Monoclinic SnGe3TeSe2S from first principles

SnGe3TeSe2S was modelled from SnGe3Se4 (Pm; itself made from GeSe by substitution) by replacing 50% of the Se by S in an ordered pattern, then making a 1 + 1 superlattice of S and Te (001) planes (on the ordered crystal's own axes).

Method
The geometry is from rev-vdW-DF2 (VASP, 500 eV cutoff) under symmetry constraints. Single-point runs followed with G0W0@PBE (VASP) and SCAN (GPAW).

Computing times, on virtual CPUs of a shared server
Method | k-points | One run
rev-vdW-DF2 (VASP) | 6×5×2 | not given
SCAN (GPAW) | 6×5×2 | 3.9 min on 2 CPUs
PBEsol0 (PySCF) | 3×3×1 | not given
G0W0@PBE (VASP) | 3×3×1 | not given
One run is the wall time to compute the 8-atom cell from scratch, at fixed geometry with those k-points, plus any analysis of its bands, orbitals and charges, which differs between methods.

The G0W0@PBE gap is rough, as its k-mesh is coarse. Spin-orbit coupling is left out of the properties listed below, though the crystal holds Te. The formation energy's elemental references include the S8 molecule. In rev-vdW-DF2, the conduction edge lies off the points of symmetry and was only roughly located, which at times puts the electron mass 10% or more off.

Properties
Method | Band gap (eV) | Formation energy (eV/atom) | Volume per atom (Å³) | Harmonic-mean electron mass (m_e)
rev-vdW-DF2 | 0.57 | −0.277 | 25.19 | 0.243
G0W0@PBE | 0.81 | n/a | n/a | n/a
SCAN | 0.65 | n/a | n/a | 0.255

In rev-vdW-DF2 the gap is indirect; the valence edge is mainly Te p, Se p and Ge s; the conduction edge is mainly Ge p. The hybrid PBEsol0 in the program PySCF disagrees on the band gap, giving 1.72 eV.

Structure
data_SnGe3TeSe2S
_symmetry_space_group_name_H-M 'Pm'
_symmetry_Int_Tables_number 6
_cell_length_a 4.434
_cell_length_b 4.011
_cell_length_c 11.331
_cell_angle_alpha 90
_cell_angle_beta 90.95
_cell_angle_gamma 90
loop_
_atom_site_label
_atom_site_fract_x
_atom_site_fract_y
_atom_site_fract_z
Ge1 0.1002 0.5 0.862
Ge2 0.9203 0 0.134
Ge3 0.3817 0.5 0.3814
Te1 0.4911 0.5 0.1411
Se1 0.4899 0 0.8548
Se2 0.0001 0 0.3603
S1 0.0077 0.5 0.6508
Sn1 0.609 0 0.6155